Relaxed structures: ZrTa5C6

One point defect at a time was put into ZrTa5C6: C vacancy (site 2 of 3); Ta vacancy (site 1 of 3); C interstitial. The perfect cell has 36 atoms. Its lattice was held, and the atoms relaxed.

A neutral C vacancy (site 2 of 3) in ZrTa5C6 (P-3m1), 36-atom cell, relaxed in PBE (VASP):
{"group": "P31m", "cell": {"a": 5.527, "c": 15.641}, "sites": [["C", "1a", 0, 0, 0.2464], ["C", "2b", "1/3", "2/3", 0.2464], ["C", "2b", "1/3", "2/3", 0.7538], ["C", "3c", 0, 0.3318, 0.9167], ["C", "3c", 0, 0.3322, 0.4097], ["C", "3c", 0, 0.6672, 0.5914], ["C", "3c", 0, 0.6691, 0.0815], ["Ta", "1a", 0, 0, 0.9961], ["Ta", "2b", "1/3", "2/3", 0.0005], ["Ta", "3c", 0, 0.3336, 0.1657], ["Ta", "3c", 0, 0.3542, 0.6696], ["Ta", "3c", 0, 0.6475, 0.8379], ["Ta", "3c", 0, 0.6666, 0.3282], ["Zr", "1a", 0, 0, 0.5033], ["Zr", "2b", "1/3", "2/3", 0.4988]]}

A neutral Ta vacancy (site 1 of 3) in ZrTa5C6 (P-3m1), 36-atom cell, relaxed in PBE (VASP):
{"group": "P-31m", "cell": {"a": 5.527, "c": 15.641}, "sites": [["C", "2e", 0, 0, 0.2462], ["C", "4h", "1/3", "2/3", 0.2452], ["C", "6k", 0, 0.333, 0.4089], ["C", "6k", 0, 0.3391, 0.9168], ["Ta", "2c", "1/3", "2/3", 0], ["Ta", "6k", 0, 0.3215, 0.161], ["Ta", "6k", 0, 0.3313, 0.672], ["Zr", "1b", 0, 0, 0.5], ["Zr", "2d", "1/3", "2/3", 0.5]]}

A neutral C interstitial in ZrTa5C6 (P-3m1), 36-atom cell, relaxed in PBE (VASP):
37
Lattice="0 5.5269 0 -4.7864 -2.7634 0 0 0 15.6411" pbc="T T T"
C -3.227 -1.822 1.193
C -1.629 0.939 1.199
C -0.032 3.705 1.199
Ta -0.091 1.895 2.442
Ta -1.633 -0.879 2.48
Ta -3.246 1.854 2.48
C -0.088 -0.002 3.708
C -3.233 0.078 3.708
C -1.639 2.789 3.77
Ta -3.347 -1.752 4.765
Ta -1.595 0.935 5.073
Ta -0.012 3.678 5.073
C -0.109 1.905 6.306
C -3.098 2.028 6.367
C -1.71 4.432 6.367
C -2.849 3.487 6.7
Zr -3.179 -0.042 7.835
Zr -4.744 2.774 7.835
Zr -1.432 2.669 8.023
C -4.719 0.928 9.266
C -1.568 0.859 9.266
C -3.155 3.664 9.339
Ta -4.742 -0.947 10.539
Ta -3.178 1.824 10.506
Ta -1.573 4.604 10.506
C -3.175 -0.005 11.79
C -4.774 2.752 11.79
C -1.574 2.751 11.8
Ta -4.776 0.925 13.053
Ta -1.594 0.91 13.053
Ta -3.189 3.684 13.052
C -1.604 -0.92 14.314
C -3.196 1.849 14.314
C -0.012 1.849 14.32
Ta -3.203 0.013 15.577
Ta -0.018 0.004 15.577
Ta -1.618 2.776 15.567
